Computed properties of CaAlAs (I4/mmm)

CaAlAs was built from CaMgBi (I4/mmm) by replacing Mg by Li, then replacing Bi by As, then replacing Li by Al.

How was it computed?
Our DFT code relaxed the cell in PBEsol, with our DFT code's soft PAW datasets, plane waves to 420 eV, Gaussian smearing of 0.1 eV. A copy was also relaxed with the hybrid HSE06 (our DFT code), the machine-learned potential PET-OMAD-S and r2SCAN (VASP).

Computing times, on virtual CPUs of a shared AMD EPYC server
Method | k-points | One run
PBEsol (our DFT code) | 8×8×8 | 27 s on 1 CPU
r2SCAN (VASP) | 8×8×8 | not given
OFR2 (VASP) | 8×8×8 | not given
HSE06 (our DFT code) | 7×7×7 | 36 s on 4 CPUs
PET-OMAD-S | n/a | under 1 s on 1 CPU
One run is the wall time to compute the 6-atom cell from scratch, at fixed geometry with those k-points, plus any analysis of its bands, orbitals and charges, which differs between methods.

A machine-learned potential finds that this structure, once disturbed, distorts and gains at least 36 meV per atom. HSE06 tends to make a metal's bands too wide and its moments too large, so a GGA is often nearer to measurement. The density of states is a broadened average over interpolated bands, and can be 20% or more from the value at the Fermi level itself.

Where are the atoms?
{"space_group": "I4/mmm (No. 139)", "abc_angstrom": [4.151, 4.151, 14.528], "angles": [90, 90, 90], "sites": [["Al", "4c", 0, 0.5, 0], ["Ca", "4e", 0, 0, 0.1644], ["As", "4e", 0, 0, 0.3697]]}

What does the calculation predict?
Property | PBEsol | HSE06 | PET-OMAD-S | r2SCAN
Formation energy (eV/atom) | −0.653 | −0.655 | −0.705 | −0.693
Volume per atom (Å³) | 20.86 | 21.62 | 20.79 | 21.47
Density of states at E_F (states/eV per atom) | 0.46 | 0.41 | n/a | 0.47
Highest phonon at Γ (cm⁻¹) | 268 | 255 | 281 | 262

It has no band gap in PBEsol. It has none in HSE06 either.

What is known of its stability?
At 0 K, PBEsol finds it unstable against strain, though optB86b-vdW in the program VASP finds no imaginary vibration at the zone centre.